Crystal record: W2Ru3 (I4/mmm)

This crystal was modelled from W2Mo3 (Fmmm; itself made from Mo by substitution) by replacing Mo by Ru.

PBEsol: plane-wave DFT (VASP), gave the structure
PET-MAD-S 1.6: machine-learned potential, relaxed for itself

Computing times, on virtual CPUs of a shared server
Method | k-points | One run
PBEsol (VASP) | 13×13×13 | 4.5 min on 1 CPU
r2SCAN (VASP) | 13×13×13 | 3.7 min on 2 CPUs
PET-MAD-S 1.6 | n/a | under 1 s on 1 CPU
One run is the wall time to compute the 5-atom cell from scratch, at fixed geometry with those k-points, plus any analysis of its bands, orbitals and charges, which differs between methods.

The cell's proportions changed by 41% as it relaxed. The density of states is a broadened average over interpolated bands, and can be 20% or more from the value at the Fermi level itself.

The crystal is tetragonal (I4/mmm). Its primitive cell in JSON:
{"lattice_angstrom": [[1.9137, 1.9137, 0.0], [-1.9137, 1.9137, 0.0], [1.9137, 0.0, 9.8179]], "species": ["Ru", "Ru", "Ru", "W", "W"], "fractional": [[0.0938, 0.9062, 0.8125], [0.5, 0.5, 0.0], [0.9062, 0.0938, 0.1875], [0.3059, 0.6941, 0.3882], [0.6941, 0.3059, 0.6118]]}

Method | Formation energy (eV/atom) | Volume per atom (Å³) | Density of states at E_F (states/eV per atom)
PBEsol | 0.151 | 14.38 | 0.89
PET-MAD-S 1.6 | 0.212 | 14.62 | n/a

It has no band gap in PBEsol, and the states at the Fermi level are mainly Ru d and W d.

A sample of this composition has been made, with a cell that fits P63/mmc (Rapperport et al., 1964).

At 0 K, PET-MAD-S 1.6 finds almost no stiffness against one strain. In PBEsol it is unstable against its elements.